EuSnSeTe (I-4m2)

This crystal was built from Pb2SeTe (I41/amd; itself made from PbTe by substitution) by replacing 50% of the Pb by Sn in an ordered pattern, then replacing Pb by Eu.

How was it computed?
We optimised the atoms and lattice with plane-wave PBEsol in VASP, keeping the symmetry. We then ran r2SCAN (VASP) on the result. For comparison we relaxed it with the machine-learned potential MACE-MPA-0.

Computing times, on virtual CPUs of a shared Intel Xeon server
Method | k-points | One run
PBEsol (VASP) | 8×8×8 | 6 min on 16 CPUs
r2SCAN (VASP) | 8×8×8 | 19 min on 16 CPUs
MACE-MPA-0 | n/a | under 1 s on 1 CPU
One run is the wall time to compute the 8-atom cell from scratch, at fixed geometry with those k-points, plus any analysis of its bands, orbitals and charges, which differs between methods.

PBEsol: Without U the 4f levels lie too near the Fermi level. r2SCAN: Without U the 4f levels lie too near the Fermi level. The density of states is a broadened average over interpolated bands, and can be 20% or more from the value at the Fermi level itself. Bulk EuSnSeTe was computed with parallel spins. At its relaxed geometry under PBEsol, one antiparallel start ends within 15 meV per magnetic atom, so the true order is left open.

What does the calculation predict?
Method | Formation energy (eV/atom) | Spin moment per atom (μB) | Volume per atom (Å³) | Density of states at E_F (states/eV per atom)
PBEsol | −1.094 | 1.73 | 29.66 | 1.69
MACE-MPA-0 | −1.106 | n/a | 31.56 | n/a
r2SCAN | n/a | 1.74 | n/a | 1.32

It has no band gap in PBEsol, and the states at the Fermi level are mainly Eu f.

What is known of its stability?
At 0 K, MACE-MPA-0 finds it unstable, with imaginary vibration at the zone centre (down to 66i cm⁻¹).

Where are the atoms?
The crystal is tetragonal, I-4m2 (No. 119), with a = 6.196 Å, c = 12.359 Å. Its sites are Se 2c (0, 1/2, 1/4), 2a (0, 0, 0); Te 2d (1/2, 0, 1/4), 2b (0, 0, 1/2); Sn 4f (0, 1/2, 0.0088); Eu 4e (0, 0, 0.2384).